Relaxed structures from a DFT study of interstitial N in CeO2 (Fm-3m)

They can include metastable forms and reference structures, such as a clean host or a free molecule. Learned potentials proposed many of the starting structures, and made any amorphous part.

A periodic cell (Ce20NO40, charge -3), relaxed in r2SCAN:
61
Lattice="-2.7188 5.4377 8.1565 8.1565 5.4377 2.7188 -8.1565 5.4377 -2.7188" pbc="T T T"
O -4.064 4.071 -1.354
O -6.798 6.801 -1.377
Ce -0.014 0.031 0.031
Ce -2.716 2.719 -0.001
Ce -5.423 5.404 -0.036
Ce -0.012 5.406 0.029
Ce -2.72 8.157 -0.001
O -1.373 4.074 1.35
O 1.358 4.075 1.34
O -6.715 6.703 1.266
O -4.071 6.801 1.342
O -4.07 9.512 1.342
O -4.085 4.072 1.353
O -1.363 6.802 1.362
O 1.361 6.801 1.371
O 4.094 6.803 1.364
O -1.362 9.509 1.364
O 1.363 9.51 1.371
Ce -2.753 5.47 2.702
Ce 2.735 5.469 2.682
N -8.151 8.161 2.71
Ce -5.558 8.154 2.713
Ce 0.016 8.156 2.737
Ce -2.752 10.842 2.702
Ce -0.003 2.719 2.832
O -1.451 4.169 3.992
O 1.445 4.17 3.984
O -1.449 12.144 3.993
O -4.064 6.8 4.074
O -1.353 6.811 4.073
O 1.361 6.81 4.082
O 4.073 6.802 4.072
O 6.784 6.801 4.069
O -4.065 9.511 4.073
O -1.353 9.502 4.073
O 1.359 9.501 4.083
O -4.094 12.237 4.077
O -9.599 9.602 4.166
O -6.708 9.606 4.16
Ce -0.002 5.333 5.435
Ce -2.699 8.155 5.419
Ce 2.698 8.155 5.448
Ce -5.404 10.905 5.45
Ce -0.001 10.974 5.436
Ce -2.609 13.594 5.436
O -4.072 6.802 6.799
O -1.36 6.809 6.788
O 1.353 6.81 6.796
O -4.071 9.51 6.799
O -1.361 9.499 6.787
O 1.352 9.501 6.795
O 4.062 9.51 6.796
O -6.792 12.239 6.788
O -4.084 12.24 6.808
O -1.44 12.144 6.881
O 1.449 12.143 6.875
Ce 0.002 13.592 8.042
Ce -0.014 8.156 8.135
Ce 2.752 10.842 8.168
O 1.363 9.51 9.507
O 4.071 9.509 9.527

A periodic cell (Ce20NO40, charge -1), relaxed in r2SCAN:
61
Lattice="-2.7188 5.4377 8.1565 8.1565 5.4377 2.7188 -8.1565 5.4377 -2.7188" pbc="T T T"
O -4.088 4.022 -1.359
N -6.784 6.822 -1.345
O -5.989 7.609 -0.551
Ce -2.729 2.687 -0.014
Ce -5.423 5.373 0.013
Ce -2.743 8.126 -0.031
O 1.281 4.233 1.279
O -1.383 6.784 1.343
O 1.347 6.848 1.344
O -4.105 9.48 1.33
O -1.381 9.497 1.334
O 1.338 9.513 1.342
O -4.09 4.039 1.358
O -1.408 4.059 1.357
O -4.081 6.759 1.362
O 4.066 6.763 1.371
O -6.88 6.716 1.51
Ce -0.07 2.735 2.734
Ce -2.739 5.427 2.709
Ce 2.687 5.408 2.689
Ce -5.472 8.122 2.698
Ce -0.013 8.146 2.696
Ce -2.741 10.849 2.692
O 1.342 6.765 4.047
O -4.089 9.485 4.048
O -1.379 9.503 4.044
O -1.387 4.08 4.079
O 1.327 4.072 4.084
O -4.09 6.778 4.064
O -1.375 6.789 4.059
O 4.056 6.762 4.067
O 6.765 6.772 4.059
O -9.531 9.506 4.071
O -6.812 9.496 4.062
O 1.354 9.462 4.059
O -4.101 12.212 4.058
O -1.413 12.231 4.058
Ce -0.013 5.427 5.426
Ce -2.73 8.139 5.416
Ce 2.709 8.122 5.416
Ce -5.434 10.844 5.415
Ce -0.021 10.858 5.431
Ce -2.736 13.58 5.43
O 1.344 6.785 6.747
O -1.366 9.492 6.75
O -6.645 12.145 6.714
O -4.087 6.78 6.781
O -1.376 6.778 6.765
O -4.088 9.489 6.779
O 1.364 9.503 6.771
O 4.067 9.495 6.786
O -4.034 12.229 6.778
O -1.351 12.228 6.78
O 1.362 12.224 6.85
Ce 0.02 8.168 8.09
Ce -2.734 10.878 8.137
Ce 2.712 10.86 8.152
Ce -0.01 13.58 8.15
Ce -2.722 16.304 8.15
O 1.366 9.507 9.485
O 4.07 9.5 9.508

A periodic cell (Ce20NO40, charge +1), relaxed in r2SCAN:
61
Lattice="-2.7188 5.4377 8.1565 8.1565 5.4377 2.7188 -8.1565 5.4377 -2.7188" pbc="T T T"
O -7.008 6.831 -1.382
O -4.208 6.809 -1.362
O -4.073 4.092 -1.345
Ce -2.738 2.769 -0.06
Ce -5.441 5.411 0.041
Ce -0.002 5.422 0.025
Ce -2.747 8.131 -0.003
N 0.006 1.988 0.724
O -4.107 4.077 1.322
O -4.08 6.783 1.349
O -1.357 6.82 1.349
O -1.377 9.513 1.328
O 1.374 9.519 1.336
O -1.412 4.142 1.399
O 1.425 4.15 1.412
O -6.784 6.84 1.367
O 1.356 6.816 1.353
O -4.074 9.505 1.371
Ce -2.717 5.461 2.715
Ce 2.76 5.468 2.712
Ce -5.423 8.16 2.739
Ce 0.007 8.161 2.702
Ce -2.728 10.812 2.755
Ce 0.01 2.895 2.889
O -9.499 9.443 4.04
O -1.366 4.14 4.124
O 1.39 4.149 4.141
O -4.067 6.796 4.062
O -1.33 6.83 4.065
O 1.426 6.839 4.07
O 4.226 6.8 4.07
O 7.026 6.827 4.053
O -6.783 9.536 4.108
O -4.062 9.504 4.086
O -1.363 9.53 4.074
O 1.356 9.548 4.066
O -4.074 12.195 4.066
O -1.371 12.257 4.07
Ce 2.751 8.161 5.423
Ce -5.453 10.874 5.439
Ce -0.006 10.895 5.426
Ce -2.738 13.54 5.412
Ce 0.034 5.491 5.458
Ce -2.706 8.126 5.46
O -4.122 6.733 6.729
O -1.292 6.754 6.751
O 1.396 6.842 6.803
O -4.082 9.489 6.799
O -1.345 9.499 6.801
O 1.36 9.535 6.772
O 4.081 9.492 6.76
O -4.132 12.192 6.796
O -1.384 12.196 6.792
O 1.355 12.245 6.79
Ce -2.718 16.128 8.003
Ce 0.044 8.228 8.106
Ce 2.722 10.875 8.126
Ce -0.001 13.579 8.147
O 4.073 9.435 9.458
O 1.387 9.53 9.497
O 1.351 12.264 9.506

A periodic cell (Ce20NO40, charge +3), relaxed in r2SCAN:
61
Lattice="-2.7188 5.4377 8.1565 8.1565 5.4377 2.7188 -8.1565 5.4377 -2.7188" pbc="T T T"
O -7.038 6.891 -1.455
O -4.089 4.093 -1.342
O -4.233 6.815 -1.345
Ce -2.772 2.782 -0.08
Ce -0.006 5.419 0.034
Ce -2.778 8.107 0.005
Ce -5.415 5.397 0.057
N 0.084 2.012 0.718
O -1.004 1.493 1.206
O -4.091 4.079 1.32
O 1.355 6.818 1.341
O -6.791 6.892 1.304
O -1.39 9.561 1.293
O 1.359 9.56 1.301
O -4.084 6.768 1.374
O -1.361 6.828 1.365
O -4.091 9.487 1.375
O -1.373 4.11 1.452
O 1.397 4.117 1.466
Ce -2.715 5.469 2.731
Ce 2.769 5.486 2.711
Ce 0.008 8.166 2.711
Ce -5.416 8.159 2.759
Ce -2.771 10.775 2.769
Ce 0.008 3.012 3.047
O -9.507 9.376 4.019
O -1.379 12.29 3.979
O -4.06 6.791 4.084
O 4.268 6.787 4.058
O -1.312 6.854 4.099
O 1.442 6.864 4.065
O -6.794 9.548 4.132
O -4.068 9.483 4.102
O -1.37 9.537 4.072
O 1.359 9.565 4.054
O -4.096 12.166 4.062
O -1.373 4.181 4.176
O 1.391 4.203 4.198
Ce 2.761 8.171 5.416
Ce -0.013 10.886 5.409
Ce -2.77 13.475 5.381
Ce 0.045 5.545 5.504
Ce -2.707 8.116 5.477
Ce -5.464 10.863 5.453
O 4.088 9.479 6.748
O -4.098 6.676 6.776
O -1.335 6.703 6.82
O 1.383 6.873 6.81
O -4.085 9.464 6.818
O -1.33 9.482 6.808
O 1.375 9.556 6.757
O -4.147 12.158 6.809
O -1.396 12.158 6.751
O 1.352 12.249 6.759
Ce -2.735 15.952 7.908
Ce 0.089 8.269 8.096
Ce 2.723 10.882 8.112
Ce 0.008 13.559 8.134
O 4.047 9.365 9.421
O 1.378 9.547 9.491
O 1.355 12.27 9.489

A periodic cell (Ce20NO40, charge -2, atomic moments summing to 0.7 μB), relaxed in r2SCAN:
61
Lattice="-2.7188 5.4377 8.1565 8.1565 5.4377 2.7188 -8.1565 5.4377 -2.7188" pbc="T T T"
O -6.797 6.803 -1.376
Ce -0.015 0.035 0.034
Ce -2.719 2.719 -0.003
Ce -5.423 5.402 -0.04
Ce -0.009 5.415 0.024
Ce -2.719 8.156 -0.003
O -4.084 4.066 1.348
O -1.368 4.076 1.344
O 1.362 4.078 1.347
O -6.697 6.689 1.278
O -4.06 6.801 1.344
O -1.358 6.805 1.357
O 1.357 6.796 1.366
O 4.087 6.798 1.369
O -4.067 9.506 1.351
O -1.365 9.514 1.366
O 1.359 9.51 1.37
Ce -2.741 5.46 2.697
Ce 2.728 5.459 2.689
Ce -5.474 8.134 2.706
N -8.154 8.157 2.714
Ce 0.015 8.158 2.723
Ce -2.737 10.859 2.71
Ce 0.007 2.727 2.809
O 1.431 4.144 4.01
O -1.459 4.186 4.003
O -1.413 12.192 4.044
O -4.055 6.805 4.071
O -1.35 6.83 4.074
O 1.357 6.801 4.077
O 4.073 6.796 4.08
O 6.781 6.802 4.088
O -4.07 9.512 4.071
O -1.352 9.523 4.077
O 1.36 9.486 4.087
O -6.743 9.557 4.107
O -4.086 12.237 4.08
O -9.616 9.62 4.154
Ce -0.02 5.404 5.428
Ce 2.703 8.146 5.444
Ce -2.704 8.165 5.426
Ce -5.42 10.889 5.441
Ce 0.019 10.905 5.441
Ce -2.683 13.614 5.446
O -4.073 6.808 6.803
O -1.36 6.825 6.783
O 1.352 6.788 6.793
O -6.78 9.511 6.782
O -4.072 9.516 6.79
O -1.357 9.511 6.792
O 1.349 9.482 6.795
O 4.054 9.506 6.799
O -6.792 12.235 6.785
O -4.088 12.243 6.799
O 1.458 12.124 6.866
O -1.428 12.167 6.859
Ce -0.014 8.153 8.146
Ce -0.006 13.585 8.062
Ce 2.741 10.85 8.173
O 1.358 9.507 9.512
O 4.06 9.511 9.526

A periodic cell (Ce20NO40, atomic moments summing to 0.8 μB), relaxed in r2SCAN:
61
Lattice="-2.7188 5.4377 8.1565 8.1565 5.4377 2.7188 -8.1565 5.4377 -2.7188" pbc="T T T"
O -4.079 4.007 -1.341
N -6.769 6.865 -1.329
O -6.053 7.681 -0.6
Ce -2.714 2.67 -0.017
Ce -2.75 8.117 -0.031
Ce -5.374 5.31 0.058
O 1.293 4.233 1.281
O -4.096 6.74 1.349
O 1.346 6.871 1.348
O -4.113 9.469 1.329
O -1.384 9.492 1.323
O -4.076 4.025 1.363
O -1.401 4.058 1.375
O -1.384 6.783 1.35
O 4.065 6.756 1.362
O 1.35 9.583 1.355
O -6.859 6.702 1.47
Ce -2.735 5.436 2.72
Ce 2.688 5.416 2.69
Ce -5.477 8.123 2.7
Ce -0.015 8.151 2.7
Ce -2.745 10.838 2.691
Ce -0.126 2.752 2.775
O 6.783 6.771 4.049
O -1.374 9.511 4.035
O -1.4 4.09 4.095
O 1.311 4.066 4.094
O -4.09 6.778 4.058
O -1.369 6.796 4.068
O 1.346 6.758 4.052
O 4.067 6.751 4.062
O 1.376 9.449 4.056
O -9.542 9.502 4.077
O -6.816 9.505 4.076
O -4.09 9.481 4.052
O -4.099 12.201 4.061
O -1.412 12.238 4.063
Ce -0.011 5.428 5.432
Ce -2.727 8.14 5.415
Ce 2.724 8.108 5.417
Ce -5.433 10.84 5.425
Ce -0.017 10.868 5.421
Ce -2.747 13.573 5.437
O -1.35 9.496 6.742
O -6.686 12.126 6.739
O -4.088 6.765 6.774
O -1.377 6.787 6.786
O 1.353 6.794 6.752
O -4.076 9.482 6.786
O 1.374 9.513 6.753
O 4.067 9.49 6.788
O -4.053 12.22 6.783
O -1.358 12.228 6.784
O 1.352 12.234 6.832
Ce 0.061 8.191 8.036
Ce -2.733 10.882 8.139
Ce 2.709 10.863 8.141
Ce -0.011 13.584 8.146
O 1.368 9.497 9.47
O 4.065 9.492 9.503
Ce 5.399 10.831 10.832

A periodic cell (Ce20NO40, charge +2, atomic moments summing to 0.8 μB), relaxed in r2SCAN:
61
Lattice="-2.7188 5.4377 8.1565 8.1565 5.4377 2.7188 -8.1565 5.4377 -2.7188" pbc="T T T"
O -4.231 6.808 -1.353
O -7.048 6.883 -1.437
O -4.078 4.086 -1.336
Ce -2.745 2.766 -0.056
Ce -5.437 5.412 0.039
Ce -0.005 5.419 0.03
Ce -2.768 8.113 -0.001
N 0.009 2.012 0.708
O -1.083 1.436 1.284
O -4.1 4.085 1.312
O 1.358 6.821 1.348
O -6.786 6.873 1.336
O -1.384 9.535 1.301
O 1.368 9.545 1.314
O -1.391 4.131 1.436
O 1.412 4.141 1.449
O -4.086 6.773 1.365
O -1.358 6.826 1.356
O -4.082 9.495 1.373
Ce -2.716 5.466 2.724
Ce 2.77 5.482 2.711
Ce 0.009 8.168 2.704
Ce -5.415 8.162 2.757
Ce -2.739 10.802 2.753
Ce 0.012 2.948 2.978
O -9.506 9.409 4.027
O -1.37 12.276 4.027
O -4.062 6.794 4.076
O -1.319 6.841 4.078
O 4.246 6.793 4.067
O 1.436 6.855 4.069
O -6.789 9.542 4.122
O -4.058 9.5 4.092
O -1.367 9.536 4.07
O 1.358 9.563 4.058
O -4.086 12.175 4.06
O -1.362 4.157 4.153
O 1.392 4.175 4.169
Ce 2.763 8.171 5.414
Ce -5.46 10.864 5.449
Ce -0.013 10.893 5.415
Ce -2.754 13.496 5.392
Ce 0.046 5.522 5.482
Ce -2.704 8.12 5.468
O -4.103 6.687 6.752
O -1.309 6.724 6.778
O 1.397 6.862 6.809
O -4.086 9.468 6.81
O -1.336 9.488 6.807
O 1.362 9.54 6.763
O 4.09 9.483 6.755
O -4.144 12.171 6.802
O -1.391 12.176 6.776
O 1.352 12.245 6.773
Ce -2.722 16.033 7.957
Ce 0.057 8.243 8.115
Ce 2.722 10.873 8.113
Ce 0.005 13.57 8.141
O 4.067 9.394 9.441
O 1.388 9.54 9.495
O 1.361 12.27 9.494

A periodic cell (Ce20NO40, atomic moments summing to 0.8 μB), relaxed in r2SCAN:
61
Lattice="-2.7188 5.4377 8.1565 8.1565 5.4377 2.7188 -8.1565 5.4377 -2.7188" pbc="T T T"
O -6.761 6.732 -1.38
O -4.058 6.754 -1.349
Ce -2.719 2.682 -0.026
Ce -5.411 5.394 -0.011
Ce -2.708 8.158 0.017
Ce -0.087 5.49 0.076
O -4.07 4.044 1.349
O -6.756 6.806 1.319
O -4.071 9.506 1.345
O 1.373 9.488 1.334
O 4.083 4.024 1.362
O -1.395 4.085 1.357
O -4.069 6.772 1.357
O -1.381 6.815 1.394
O 1.328 6.809 1.403
O -1.343 9.522 1.367
O 1.311 3.978 1.464
Ce -0.001 2.709 2.709
Ce -2.729 5.417 2.731
Ce 2.701 5.417 2.696
Ce -5.423 8.155 2.701
Ce 0.008 8.159 2.731
Ce -2.701 10.861 2.704
O 6.805 6.797 4.037
O 1.381 9.517 4.039
O -1.333 12.22 4.027
O -1.34 4.072 4.074
O 1.375 4.085 4.109
O -4.074 6.776 4.074
O -1.373 6.785 4.088
O 1.359 6.788 4.089
O 4.086 6.766 4.058
O -6.792 9.481 4.083
O -4.067 9.482 4.059
O -1.359 9.496 4.096
O -9.508 9.58 4.074
O -4.056 12.2 4.073
Ce 0.092 10.917 5.337
Ce 0.007 5.432 5.437
Ce -2.757 8.101 5.388
Ce 2.736 8.117 5.429
Ce -5.408 10.828 5.427
Ce -2.719 13.606 5.423
O 1.474 9.399 6.743
O 1.409 12.239 6.749
O -1.416 12.373 6.718
O 1.374 6.729 6.832
O -4.091 6.771 6.753
O -1.358 6.875 6.791
O -6.781 9.478 6.784
O -4.049 9.487 6.781
O 4.108 9.502 6.79
O -1.311 9.599 6.84
O -4.108 12.223 6.814
N -0.599 10.491 7.546
Ce -2.718 5.433 8.137
Ce 2.692 10.836 8.136
Ce -0.007 13.572 8.134
Ce 0.073 8.057 8.216
O 4.068 9.504 9.512
O 1.341 12.2 9.487

A periodic cell (Ce20NO40, charge -3), relaxed in r2SCAN:
61
Lattice="-2.7188 5.4377 8.1565 8.1565 5.4377 2.7188 -8.1565 5.4377 -2.7188" pbc="T T T"
O -4.088 4.119 -1.35
O -6.804 6.812 -1.335
O -4.09 6.823 -1.347
Ce 0.013 0.029 0.026
Ce -2.755 2.72 0
Ce -5.467 5.467 0.026
Ce -2.761 8.222 -0.004
Ce -0.012 5.469 0.111
O 1.45 6.927 1.248
O -1.442 4.023 1.302
O 1.417 4.014 1.282
O -1.472 6.916 1.274
O -4.085 4.118 1.372
O 4.071 4.119 1.359
O -6.822 6.813 1.368
O -4.107 6.824 1.378
O -4.075 9.553 1.371
O -1.364 9.563 1.36
O 1.358 9.565 1.369
Ce -0.008 2.827 2.728
Ce -2.628 5.471 2.73
Ce 2.591 5.467 2.725
Ce -0.007 8.07 2.728
Ce -5.416 8.157 2.743
Ce -2.706 10.903 2.711
N 0.034 5.563 2.761
O -4.107 6.824 4.102
O 4.098 6.824 4.082
O 6.806 6.816 4.083
O -9.524 9.552 4.09
O -6.793 9.559 4.091
O -4.082 9.557 4.093
O -1.368 9.565 4.083
O 1.354 9.57 4.093
O -4.078 12.261 4.09
O -1.368 12.251 4.069
O -1.447 4.014 4.159
O 1.436 4.002 4.169
O -1.478 6.923 4.189
O 1.469 6.936 4.199
Ce -0.008 5.469 5.327
Ce -5.445 10.91 5.448
Ce -0.025 10.904 5.424
Ce -2.744 8.223 5.482
Ce 2.751 8.223 5.469
Ce -2.738 13.595 5.472
O -4.09 6.823 6.815
O -1.361 6.826 6.825
O 1.364 6.825 6.831
O -4.099 9.557 6.811
O -1.371 9.559 6.798
O 1.353 9.555 6.805
O 4.068 9.56 6.819
O -4.098 12.265 6.793
O -1.376 12.264 6.777
O 1.349 12.26 6.798
Ce 0.001 8.158 8.14
Ce 0.011 13.661 8.128
Ce 2.707 10.912 8.168
O 4.064 9.555 9.528
O 1.367 12.264 9.514

A periodic cell (Ce39NO78, charge -3), relaxed in r2SCAN:
118
Lattice="-8.1565 5.4377 8.1565 -8.1565 -8.1565 5.4377 8.1565 5.4377 8.1565" pbc="T T T"
O -1.356 -1.373 1.354
Ce -2.704 -0.022 2.703
O -3.987 1.266 3.986
O -4.082 -4.079 4.077
O -4.077 -1.382 4.073
O -1.349 -1.367 4.077
O -1.336 1.357 4.08
O 1.366 1.357 4.083
Ce -5.438 -5.453 5.43
Ce -2.733 -2.714 5.431
Ce -0.007 0.017 5.433
Ce -5.438 0.104 5.438
N -5.435 2.72 5.434
Ce -2.825 2.718 5.437
Ce 2.719 2.719 5.437
O -6.795 -6.796 6.809
O -6.794 -4.087 6.793
O -4.081 -4.087 6.794
O -6.797 -1.383 6.794
O -4.078 -1.384 6.794
O -1.363 -1.354 6.784
O -1.336 1.361 6.799
O 1.365 1.365 6.798
O -1.336 4.081 6.795
O 1.366 4.08 6.79
O 4.072 4.08 6.791
O -6.888 1.268 6.888
O -3.988 1.267 6.889
O -6.889 4.169 6.888
O -3.986 4.17 6.888
Ce -5.438 -2.712 8.136
Ce -5.438 2.72 8.051
Ce -0.007 2.715 8.139
Ce -8.164 -5.434 8.173
Ce -8.171 -0.016 8.177
Ce -2.704 -0.015 8.178
O -9.491 -4.08 9.512
O -6.791 -4.085 9.514
O -4.084 -4.085 9.513
O -9.52 -1.365 9.529
O -6.794 -1.373 9.516
O -4.081 -1.372 9.517
O -1.355 -1.365 9.528
O -9.526 1.359 9.522
O -6.8 1.355 9.537
O -4.077 1.354 9.537
O -1.35 1.359 9.523
O 1.362 1.367 9.518
O -6.796 4.076 9.539
O -4.079 4.076 9.54
O -1.363 4.065 9.51
O 1.362 4.077 9.503
O 4.076 4.077 9.502
Ce -8.164 -2.736 10.878
Ce -2.712 -2.736 10.878
Ce -10.89 -0.006 10.88
Ce -5.438 0.006 10.86
Ce 0.015 -0.006 10.88
Ce -8.142 2.712 10.869
Ce -2.733 2.712 10.869
Ce 2.719 2.734 10.881
Ce -5.438 5.418 10.867
Ce -0.015 5.415 10.859
O 1.267 6.704 12.144
O -9.505 -1.352 12.234
O -6.795 -1.357 12.226
O -4.081 -1.357 12.226
O -1.37 -1.352 12.235
O -12.234 -1.338 12.24
O -9.516 1.359 12.234
O -6.793 1.359 12.234
O -4.083 1.359 12.234
O -1.359 1.359 12.233
O 1.363 1.359 12.234
O -6.795 4.075 12.242
O -4.08 4.075 12.241
O -1.37 4.071 12.234
O 1.358 4.055 12.229
O -4.085 6.795 12.24
O -1.384 6.794 12.235
Ce -10.86 -2.697 13.609
Ce -5.438 -2.7 13.601
Ce -0.015 -2.697 13.609
Ce -8.142 0.006 13.599
Ce -2.734 0.006 13.599
Ce -5.438 2.712 13.608
Ce 0.014 2.724 13.587
Ce -2.712 5.454 13.59
Ce 0.103 8.156 13.593
O -6.796 -1.358 14.928
O -4.079 -1.357 14.929
O -9.526 1.36 14.945
O -6.799 1.364 14.931
O -4.076 1.364 14.93
O -1.349 1.36 14.946
O -1.355 4.083 14.939
O -12.237 -1.359 14.966
O -9.512 -1.346 14.958
O -1.363 -1.347 14.957
O -6.794 4.091 14.951
O -4.081 4.091 14.951
O -4.084 6.803 14.954
O -1.383 6.799 14.956
O -1.383 9.518 14.951
Ce -10.869 0.003 16.329
Ce -8.172 2.734 16.29
Ce -2.703 2.734 16.29
Ce -5.438 5.43 16.331
Ce -2.712 8.153 16.296
Ce -5.438 -0.001 16.418
O -6.89 1.451 17.58
O -3.986 1.452 17.579
O -9.541 1.357 17.67
O -6.797 4.102 17.674
O -4.078 4.102 17.674
O -4.081 6.805 17.675
Ce -5.438 2.612 19.03
O -6.799 4.099 20.395

A periodic cell (Ce39NO78, charge -1), relaxed in r2SCAN:
118
Lattice="-8.1565 5.4377 8.1565 -8.1565 -8.1565 5.4377 8.1565 5.4377 8.1565" pbc="T T T"
O -1.366 -1.362 1.354
Ce -2.724 -0.001 2.716
O -4.067 -4.066 4.055
O -4.083 -1.355 4.071
O -1.367 -1.365 4.074
O -4.101 1.36 4.076
O -1.41 1.369 4.08
O 1.279 1.281 4.251
Ce -8.157 -8.152 5.442
Ce -5.413 -5.412 5.389
Ce -2.722 -2.72 5.434
Ce -5.449 0.006 5.436
Ce -2.739 2.712 5.442
Ce 2.692 2.695 5.421
Ce -0.014 -0.01 5.455
O -6.875 -3.902 6.727
N -6.759 -6.754 6.841
O -4.063 -4.062 6.772
O -4.092 -1.36 6.79
O -1.377 -1.374 6.807
O -6.804 -1.285 6.797
O -6.808 1.39 6.794
O -4.092 1.356 6.799
O -1.379 1.352 6.805
O -6.809 4.09 6.795
O -4.09 4.073 6.792
O -1.36 4.064 6.793
O 1.354 4.065 6.796
O 4.069 4.064 6.784
O 1.353 1.354 6.863
O -5.962 -5.96 7.636
Ce -5.462 -2.737 8.133
Ce -2.705 5.425 8.149
Ce 2.715 5.426 8.147
Ce -8.212 -5.41 8.185
Ce -8.162 0.006 8.15
Ce -2.734 -0.012 8.158
Ce -5.449 2.72 8.156
Ce -0.003 2.707 8.162
O -9.545 -4.064 9.528
O -6.825 -4.062 9.535
O -4.099 -4.102 9.497
O -9.524 -1.355 9.509
O -6.805 -1.361 9.507
O -4.092 -1.381 9.508
O -1.372 -1.373 9.517
O -4.085 1.33 9.514
O -1.368 1.343 9.518
O -9.521 1.361 9.508
O -6.801 1.352 9.515
O 1.353 1.355 9.529
O -4.083 4.028 9.525
O -6.81 4.062 9.509
O -1.356 4.062 9.518
O 1.359 4.074 9.509
O 4.075 4.075 9.504
Ce -8.158 -2.719 10.874
Ce -2.736 -2.737 10.861
Ce -10.872 -0.005 10.86
Ce -5.444 -0.016 10.87
Ce -0.005 -0.007 10.879
Ce -8.161 2.714 10.874
Ce -2.719 2.699 10.871
Ce 2.71 2.722 10.867
Ce -5.415 5.385 10.903
Ce 0.001 5.438 10.869
O -12.237 -1.35 12.192
O -9.512 -1.361 12.224
O -6.796 -1.375 12.23
O -4.082 -1.375 12.227
O -1.368 -1.368 12.232
O -6.799 1.335 12.232
O -4.085 1.341 12.231
O -1.369 1.35 12.231
O -9.515 1.356 12.228
O 1.365 1.359 12.205
O -6.793 4.03 12.235
O -4.071 4.049 12.246
O -1.368 4.081 12.226
O 1.359 4.085 12.225
O -1.365 6.795 12.227
O 1.345 6.802 12.231
O -4.066 6.77 12.253
Ce -8.155 -0.009 13.591
Ce -2.724 -0.009 13.593
Ce -5.45 2.702 13.597
Ce -0.012 2.736 13.585
Ce -2.724 5.438 13.596
Ce -0.012 8.159 13.59
O -12.064 -1.44 14.879
O -6.773 -1.367 14.947
O -4.079 -1.365 14.95
O -1.377 -1.368 14.946
O -9.52 1.347 14.947
O -4.102 1.352 14.95
O -4.092 4.072 14.95
O -1.369 6.803 14.948
O -9.449 -1.364 14.951
O -6.81 1.349 14.956
O -1.409 1.359 14.963
O -6.807 4.062 14.959
O -1.374 4.085 14.953
O -4.089 6.792 14.952
O -1.365 9.52 14.952
Ce -10.895 -0.024 16.29
Ce -5.445 -0.006 16.311
Ce -8.169 2.707 16.313
Ce -2.739 2.724 16.306
Ce -5.448 5.435 16.314
Ce -2.726 8.155 16.305
O -9.534 1.349 17.665
O -6.812 1.359 17.671
O -4.096 1.358 17.669
O -6.809 4.073 17.671
O -4.086 4.076 17.657
O -4.083 6.797 17.664
Ce -5.447 2.721 19.032
O -6.808 4.073 20.377

A periodic cell (Ce39NO78, charge +1), relaxed in r2SCAN:
118
Lattice="-8.1565 5.4377 8.1565 -8.1565 -8.1565 5.4377 8.1565 5.4377 8.1565" pbc="T T T"
O -1.377 -1.361 1.334
Ce -2.733 -0.04 2.767
O -4.078 -4.07 4.077
O -4.064 -1.359 4.081
O -1.356 -1.341 4.068
O -4.082 1.339 4.085
O -1.375 1.391 4.097
O 1.379 1.391 4.096
Ce -5.397 -5.39 5.391
Ce -2.701 -2.717 5.449
Ce -5.442 -0.013 5.449
Ce 0.002 0.018 5.45
Ce -2.729 2.721 5.471
Ce 2.733 2.722 5.471
N -8.155 -6.17 6.174
O -6.782 4.005 6.74
O -9.296 -6.777 6.783
O -7.011 -6.778 6.784
O -4.048 -4.083 6.778
O -6.797 -1.357 6.808
O -4.068 -1.359 6.8
O -1.353 -1.353 6.785
O -6.79 1.334 6.794
O -4.073 1.36 6.806
O -1.355 1.366 6.811
O 1.359 1.366 6.812
O -4.074 4.085 6.813
O -1.364 4.09 6.845
O 1.368 4.09 6.844
O 4.079 4.086 6.813
O -6.735 -4.025 6.865
Ce -5.422 -2.696 8.164
Ce -8.154 0 8.159
Ce -2.704 -0.002 8.164
Ce -5.42 2.696 8.162
Ce 0.002 2.723 8.176
Ce -2.729 5.439 8.169
Ce 2.733 5.439 8.169
Ce -8.154 -5.278 8.345
O -4.078 -4.093 9.512
O -4.072 -1.355 9.521
O -1.353 -1.37 9.498
O -9.515 -1.332 9.534
O -6.794 -1.332 9.534
O -1.352 1.349 9.538
O 1.357 1.348 9.537
O -9.515 1.372 9.517
O -6.794 1.372 9.518
O -4.07 1.36 9.518
O -6.775 4.076 9.49
O -4.067 4.08 9.541
O -1.356 4.075 9.538
O 1.36 4.075 9.539
O 4.071 4.08 9.54
O -9.524 -4.019 9.6
O -6.784 -4.018 9.601
Ce -8.154 -2.67 10.941
Ce -2.728 -2.725 10.853
Ce -10.862 0.008 10.874
Ce -5.447 0.008 10.874
Ce 0.002 -0.038 10.892
Ce -8.154 2.72 10.864
Ce -2.704 2.717 10.876
Ce 2.708 2.717 10.876
Ce -5.42 5.399 10.924
Ce 0.002 5.415 10.884
O -1.416 -1.422 12.178
O -12.206 -1.336 12.243
O -4.103 -1.336 12.243
O -9.51 1.376 12.233
O -6.799 1.376 12.233
O -4.074 1.369 12.234
O -6.796 4.098 12.225
O -4.088 4.078 12.236
O -4.07 6.777 12.242
O -1.358 6.772 12.227
O 1.362 6.772 12.227
O -9.51 -1.343 12.258
O -6.799 -1.342 12.258
O -1.364 1.334 12.257
O 1.368 1.335 12.257
O -1.356 4.052 12.253
O 1.36 4.053 12.252
Ce -2.756 0.047 13.547
Ce 0.003 8.103 13.547
Ce -8.154 0.012 13.605
Ce -5.45 2.721 13.605
Ce 0.002 2.697 13.634
Ce -2.71 5.425 13.605
O -9.509 1.357 14.947
O -6.799 1.357 14.948
O -4.104 1.354 14.933
O -6.8 4.084 14.941
O -1.369 9.442 14.896
O -12.359 -1.36 14.959
O -9.545 -1.363 14.963
O -6.762 -1.363 14.962
O -3.948 -1.36 14.96
O -1.417 1.412 15.022
O -4.084 4.079 14.957
O -1.355 4.08 14.964
O -4.08 6.798 14.961
O -1.362 6.771 14.951
Ce 0.002 10.695 16.157
Ce -10.886 -0.004 16.313
Ce -5.422 -0.004 16.314
Ce -8.154 2.709 16.31
Ce -2.731 2.742 16.32
Ce -5.448 5.436 16.32
Ce -2.731 8.133 16.318
O -9.518 1.339 17.644
O -6.79 1.339 17.643
O -4.074 1.345 17.67
O -6.8 4.068 17.655
O -4.08 4.083 17.676
O -4.082 6.797 17.674
Ce -5.424 2.713 19.01
O -6.736 4.016 20.334
